Tetragonal MgScRhPt from first principles

This crystal was derived from MgScRhPt (F-43m) by rearranging the Mg and Sc atoms into a pattern of space group P-42m.

Method
The geometry is from r2SCAN (our DFT code, 500 eV cutoff) under symmetry constraints. Single-point runs followed with the hybrid HSE06 (our DFT code). Values from PBEsol (our DFT code) and the machine-learned potential MACE-MPA-0 follow a separate relaxation.

Computing times, on virtual CPUs of a shared Intel Xeon server
Method | k-points | One run
r2SCAN (our DFT code) | 5×5×5 | 2.2 min on 1 CPU
r2SCAN (VASP) | 5×5×5 | not given
PBEsol (our DFT code) | 5×5×5 | 88 s on 1 CPU
LAK (VASP) | 5×5×5 | not given
HSE06 (our DFT code) | 5×5×5 | 1.7 min on 8 CPUs
HSE12s (our DFT code) | 5×5×5 | 2.1 min on 8 CPUs
MACE-MPA-0 | n/a | under 1 s on 1 CPU
One run is the wall time to compute the 16-atom cell from scratch, at fixed geometry with those k-points, plus any analysis of its bands, orbitals and charges, which differs between methods.

HSE06 tends to make a metal's bands too wide and its moments too large, so a GGA is often nearer to measurement. The density of states is a broadened average over interpolated bands, and can be 20% or more from the value at the Fermi level itself.

Properties
Method | Formation energy (eV/atom) | Volume per atom (Å³) | Bulk modulus (GPa) | Density of states within 0.4 eV of E_F (states/eV per atom)
r2SCAN | −1.008 | 16.03 | n/a | 0.34
HSE06 | n/a | n/a | n/a | 0.27
PBEsol | −0.914 | 15.76 | n/a | 0.36
MACE-MPA-0 | −0.953 | 16.20 | 131 | n/a

It has no band gap in r2SCAN. It has none in HSE06 or HSE12s either.

Stability
At 0 K, PBEsol finds no imaginary vibration at the zone centre. In r2SCAN another ordering, of space group P42/mmc, lies 6 meV/atom lower.

Structure
Tetragonal, P-42m (No. 111), with a = 6.448 Å, c = 6.168 Å
Mg 1b (1/2, 1/2, 1/2), 2e (0, 1/2, 0), 1a (0, 0, 0)
Sc 1c (0, 0, 1/2), 2f (0, 1/2, 1/2), 1d (1/2, 1/2, 0)
Rh 4n (0.247, 0.247, 0.750)
Pt 4n (0.248, 0.248, 0.246)